Computed properties of V2MoIr9 (P4/mmm)

This crystal was derived from V2CrCo9 (P4/mmm) by replacing Co by Ir, then replacing Cr by Mo.

Structure relaxed by r2SCAN in a DFT program. Relaxed separately: the hybrid HSE06, PBEsol and the machine-learned potential SevenNet-0.

Computing times, on virtual CPUs of a shared AMD EPYC server
Method | k-points | One run
r2SCAN | 8×8×3 | 78 s on 1 CPU
PBEsol | 8×8×3 | 46 s on 1 CPU
r2SCAN (second run) | 8×8×3 | 52 s on 1 CPU
HSEsol | 8×8×3 | 2.6 min on 8 CPUs
HSE06 | 8×8×3 | 79 s on 8 CPUs
SevenNet-0 | n/a | under 1 s on 1 CPU
PBEsol+DMFT (w2dynamics) | 10×10×4 | not given
One run is the wall time to compute the 12-atom cell from scratch, at fixed geometry with those k-points, plus any analysis of its bands, orbitals and charges, which differs between methods. DMFT's k-points and times are for primitive cells, which can have fewer atoms, and one run covers its bands and all the iterations of its loop.

HSE06 tends to make a metal's bands too wide and its moments too large, so a GGA is often nearer to measurement. The density of states is a broadened average over interpolated bands, and can be 20% or more from the value at the Fermi level itself.

data_V2MoIr9
_symmetry_space_group_name_H-M 'P4/mmm'
_symmetry_Int_Tables_number 123
_cell_length_a 3.829
_cell_length_b 3.829
_cell_length_c 11.484
_cell_angle_alpha 90
_cell_angle_beta 90
_cell_angle_gamma 90
loop_
_atom_site_label
_atom_site_fract_x
_atom_site_fract_y
_atom_site_fract_z
V1 0 0 0.3369
Mo1 0 0 0
Ir1 0.5 0.5 0
Ir2 0 0.5 0.5
Ir3 0.5 0.5 0.334
Ir4 0 0.5 0.1685

Property | r2SCAN | HSE06 | PBEsol | SevenNet-0
Formation energy (eV/atom) | −0.452 | −0.507 | −0.422 | −0.408
Volume per atom (Å³) | 14.03 | 13.82 | 13.86 | 14.36
Bulk modulus (GPa) | 352 | n/a | 359 | 307
Density of states within 0.4 eV of E_F (states/eV per atom) | 0.67 | 0.44 | 0.73 | n/a
Shear modulus (GPa) | 233 | n/a | 237 | 92
Debye temperature from elasticity (K) | 479 | n/a | 482 | 307
Highest phonon at Γ (cm⁻¹) | n/a | n/a | 267 | 230

It has no band gap in r2SCAN, and the states at the Fermi level are mainly Ir d and V d. It has none in HSEsol or HSE06 either. Dynamical mean-field theory (PBEsol+DMFT in w2dynamics; U = 3.2 eV and J = 0.53 eV on Mo d; U = 4.9 eV and J = 0.64 eV on V d) describes the paramagnet at 600 K. Such results depend on U and J. The paramagnet is a Fermi liquid. It has a mass enhancement of 1.1 and no large unscreened d moment.

At 0 K, PBEsol finds no imaginary vibration at the zone centre.